Relaxed structures: HfSiC2

In HfSiC2, one Si atom in 8 (site 1 of 2) was replaced by Al or Ga. All runs used one cell of 32 atoms, in which the atoms and the lattice relaxed.

Al substituting for Si (site 1 of 2) in HfSiC2 (P3m1), 1 in 8, relaxed in r2SCAN:
{"group": "P3m1", "cell": {"a": 6.675, "c": 10.954}, "sites": [["Al", "1a", 0, 0, 0.4506], ["C", "1a", 0, 0, 0.269], ["C", "1b", "1/3", "2/3", 0.0032], ["C", "1b", "1/3", "2/3", 0.4988], ["C", "1c", "2/3", "1/3", 0.7261], ["C", "3d", 0.0002, 0.5001, 0.2786], ["C", "3d", 0.1665, 0.3329, 0.7234], ["C", "3d", 0.3333, 0.1666, 0.0017], ["C", "3d", 0.347, 0.1735, 0.5005], ["Hf", "1b", "1/3", "2/3", 0.2033], ["Hf", "1c", "2/3", "1/3", 0.9259], ["Hf", "3d", 0.1669, 0.3339, 0.9262], ["Hf", "3d", 0.3333, 0.1667, 0.2017], ["Si", "1b", "1/3", "2/3", 0.673], ["Si", "3d", 0.3336, 0.1668, 0.6723], ["Si", "3d", 0.5035, 0.007, 0.4484]]}

Al substituting for Si (site 1 of 2) in HfSiC2 (P3m1), 1 in 8, relaxed in PBE:
{"group": "P3m1", "cell": {"a": 6.701, "c": 11.016}, "sites": [["Al", "1a", 0, 0, 0.4508], ["C", "1a", 0, 0, 0.269], ["C", "1b", "1/3", "2/3", 0.0031], ["C", "1b", "1/3", "2/3", 0.499], ["C", "1c", "2/3", "1/3", 0.7264], ["C", "3d", 0.0002, 0.5001, 0.2791], ["C", "3d", 0.1665, 0.333, 0.7232], ["C", "3d", 0.333, 0.1665, 0.0015], ["C", "3d", 0.347, 0.1735, 0.5007], ["Hf", "1b", "1/3", "2/3", 0.2028], ["Hf", "1c", "2/3", "1/3", 0.9259], ["Hf", "3d", 0.1669, 0.3338, 0.9258], ["Hf", "3d", 0.3337, 0.1668, 0.2009], ["Si", "1b", "1/3", "2/3", 0.6731], ["Si", "3d", 0.3338, 0.1669, 0.6725], ["Si", "3d", 0.5033, 0.0067, 0.449]]}

Ga substituting for Si (site 1 of 2) in HfSiC2 (P3m1), 1 in 8, relaxed in r2SCAN:
{"group": "P3m1", "cell": {"a": 6.676, "c": 10.974}, "sites": [["C", "1a", 0, 0, 0.2667], ["C", "1b", "1/3", "2/3", 0.0032], ["C", "1b", "1/3", "2/3", 0.499], ["C", "1c", "2/3", "1/3", 0.7265], ["C", "3d", 0.0002, 0.5001, 0.2785], ["C", "3d", 0.1665, 0.333, 0.7236], ["C", "3d", 0.3333, "1/6", 0.0014], ["C", "3d", 0.3506, 0.1753, 0.5016], ["Ga", "1a", 0, 0, 0.4506], ["Hf", "1b", "1/3", "2/3", 0.2032], ["Hf", "1c", "2/3", "1/3", 0.9261], ["Hf", "3d", 0.1669, 0.3338, 0.9264], ["Hf", "3d", 0.3344, 0.1672, 0.2008], ["Si", "1b", "1/3", "2/3", 0.673], ["Si", "3d", 0.3335, 0.1667, 0.6732], ["Si", "3d", 0.5028, 0.0056, 0.4478]]}

Ga substituting for Si (site 1 of 2) in HfSiC2 (P3m1), 1 in 8, relaxed in PBE:
{"group": "P3m1", "cell": {"a": 6.704, "c": 11.036}, "sites": [["C", "1a", 0, 0, 0.2664], ["C", "1b", "1/3", "2/3", 0.0032], ["C", "1b", "1/3", "2/3", 0.4991], ["C", "1c", "2/3", "1/3", 0.7267], ["C", "3d", 0.0001, 0.5001, 0.279], ["C", "3d", 0.1665, 0.333, 0.7234], ["C", "3d", 0.3331, 0.1666, 0.0011], ["C", "3d", 0.3509, 0.1755, 0.5019], ["Ga", "1a", 0, 0, 0.451], ["Hf", "1b", "1/3", "2/3", 0.2028], ["Hf", "1c", "2/3", "1/3", 0.926], ["Hf", "3d", 0.167, 0.3339, 0.9261], ["Hf", "3d", 0.3347, 0.1674, 0.2], ["Si", "1b", "1/3", "2/3", 0.6732], ["Si", "3d", 0.3337, 0.1668, 0.6735], ["Si", "3d", 0.5028, 0.0056, 0.4483]]}
